Trigonal AuCu2Cl3 from first principles

The starting structure is that of CuCl (P6_3mc), with 1/3 of the Cu replaced by Au in one ordered arrangement.

Method
We optimised the atoms and lattice with plane-wave PBEsol in VASP, keeping the symmetry. We then ran the hybrid HSE03 (VASP) on the result.

Computing times, on virtual CPUs of a shared server
Method | k-points | One run
PBEsol (VASP) | 8×8×1 | 3.1 min on 1 CPU
HSE03 (VASP) | 4×4×1 | 9.6 min on 4 CPUs
One run is the wall time to compute the 12-atom cell from scratch, at fixed geometry with those k-points, plus any analysis of its bands, orbitals and charges, which differs between methods.

A machine-learned potential finds that this structure, once disturbed, distorts and gains at least 91 meV per atom.

Properties
Property | Method and value
Band gap (eV) | PBEsol gives 0.10, HSE03 gives 1.16
Formation energy (eV/atom) | PBEsol gives −0.224
Volume per atom (Å³) | PBEsol gives 19.80

The PBEsol gap is so narrow that the bands may be crossed or inverted. Local-orbital LDA in the program SIESTA disagrees on the formation energy, giving −0.429 eV/atom. mBJ in the program VASP has no result, as it failed a test of convergence.

Stability
At 0 K, the machine-learned potential PET-OMAD-S finds it unstable, with imaginary vibration at the zone centre (down to 54i cm⁻¹).

Structure
data_AuCu2Cl3
_symmetry_space_group_name_H-M 'P3m1'
_symmetry_Int_Tables_number 156
_cell_length_a 3.636
_cell_length_b 3.636
_cell_length_c 20.755
_cell_angle_alpha 90
_cell_angle_beta 90
_cell_angle_gamma 120
loop_
_atom_site_label
_atom_site_fract_x
_atom_site_fract_y
_atom_site_fract_z
Cl1 0.6667 0.3333 0.1818
Cl2 0.3333 0.6667 0.9888
Cl3 0.6667 0.3333 0.5276
Cl4 0.3333 0.6667 0.3347
Cl5 0.6667 0.3333 0.8351
Cl6 0.3333 0.6667 0.681
Cu1 0.6667 0.3333 0.2868
Cu2 0.6667 0.3333 0.6328
Cu3 0.6667 0.3333 0.9418
Cu4 0.3333 0.6667 0.7876
Au1 0.3333 0.6667 0.1032
Au2 0.3333 0.6667 0.4487